Relaxed structures: YNi2Si2

One point defect at a time was put into YNi2Si2: Si vacancy; Y vacancy. The perfect cell has 25 atoms. Its lattice was held, and the atoms relaxed.

A neutral Si vacancy in YNi2Si2 (I4/mmm), 25-atom cell, relaxed in PBEsol (VASP):
{"group": "I4", "cell": {"a": 8.777, "c": 9.449}, "sites": [["Ni", "4b", 0, 0.5, 0.1489], ["Ni", "8c", 0.0974, 0.1938, 0.651], ["Ni", "8c", 0.099, 0.2019, 0.1499], ["Si", "2a", 0, 0, 0.0302], ["Si", "8c", 0.0991, 0.7015, 0.5279], ["Si", "8c", 0.1034, 0.6987, 0.2714], ["Y", "2a", 0, 0, 0.3977], ["Y", "8c", 0.0989, 0.7019, 0.9002]]}

A neutral Y vacancy in YNi2Si2 (I4/mmm), 25-atom cell, relaxed in PBEsol (VASP):
{"group": "I4/m", "cell": {"a": 8.777, "c": 9.449}, "sites": [["Ni", "4d", 0, 0.5, 0.25], ["Ni", "16i", 0.1009, 0.2018, 0.2522], ["Si", "4e", 0, 0, 0.3724], ["Si", "16i", 0.0984, 0.7043, 0.1275], ["Y", "8h", 0.0995, 0.6984, 0.5]]}
